Relaxed structures: MoReSe4

In MoReSe4, every Mo atom was replaced by Ti, V, Zr or W. Each began in the structure of MoReSe4, and the atoms and the lattice relaxed within its symmetry.

VReSe4 (P-6m2), held on the lattice of MoReSe4, spin-polarized, relaxed in PBE+D3(BJ) (VASP):
{"group": "P-6m2", "cell": {"a": 3.266, "c": 12.63}, "sites": [["Re", "1c", "1/3", "2/3", 0], ["Se", "2h", "1/3", "2/3", 0.3734], ["Se", "2i", "2/3", "1/3", 0.1331], ["V", "1f", "2/3", "1/3", 0.5]]}
